Computed properties of Ba4BiTeSBr (I-4m2)

Ba4BiTeSBr was built from Ca4BiTe2Br (I4/mmm) by replacing 50% of the Te by S in an ordered pattern, then replacing Ca by Ba.

How was it computed?
r2SCAN: meta-GGA DFT (our DFT code), gave the structure
HSE06: hybrid DFT (our DFT code), relaxed for itself
PBEsol: plane-wave DFT (VASP), relaxed for itself

Computing times, on virtual CPUs of a shared AMD EPYC server
Method | k-points | One run
r2SCAN (our DFT code) | 8×8×8 | 3.3 min on 1 CPU
r2SCAN (GPAW) | 8×8×8 | not given
PBEsol (VASP) | 8×8×8 | not given
MS1 (VASP) | 8×8×8 | not given
r2SCAN+SOC (our DFT code) | 8×8×8 | 1.9 min on 4 CPUs
r2SCAN0 (VASP) | 3×3×3 | not given
HSE06 (our DFT code) | 8×8×8 | 58 s on 16 CPUs
HSE06 (VASP) | 4×4×4 | not given
One run is the wall time to compute the 8-atom cell from scratch, at fixed geometry with those k-points, plus any analysis of its bands, orbitals and charges, which differs between methods. Semilocal runs correct the energies, forces and stresses of r2SCAN0 (VASP) for a coarse k-mesh, and a single run's time leaves them out.

Spin-orbit coupling is left out of the properties listed below, though the crystal holds Bi and Te. The formation energy's elemental references include the Br2 molecule and the S8 molecule.

Where are the atoms?
The crystal is tetragonal, I-4m2 (No. 119), with a = 6.893 Å, c = 13.758 Å. Its sites are Ba 4f (0, 1/2, 0.0168), 4e (0, 0, 0.2464); Br 2b (0, 0, 1/2); S 2c (0, 1/2, 1/4); Te 2d (1/2, 0, 1/4); Bi 2a (0, 0, 0).

What does the calculation predict?
Property | Method and value
Band gap (eV) | r2SCAN gives 0.81, HSE06 gives 1.09, PBEsol gives 0.37
Formation energy (eV/atom) | r2SCAN gives −1.984, HSE06 gives −1.883, PBEsol gives −1.707
Volume per atom (Å³) | r2SCAN gives 40.85, HSE06 gives 40.70, PBEsol gives 38.80
Harmonic-mean electron mass (m_e) | r2SCAN gives 0.382, HSE06 gives 0.377, PBEsol gives 0.334

In r2SCAN the gap is indirect; the valence edge is mainly Bi p; the conduction edge is mainly Ba d. r2SCAN0 typically makes a semiconductor's gap 0.7 eV too wide. The hybrid r2SCAN0 in the program VASP disagrees on the band gap, giving 1.88 eV.

What is known of its stability?
At 0 K, the machine-learned potential MACE-MPA-0 finds no imaginary vibration in a supercell of 64 atoms.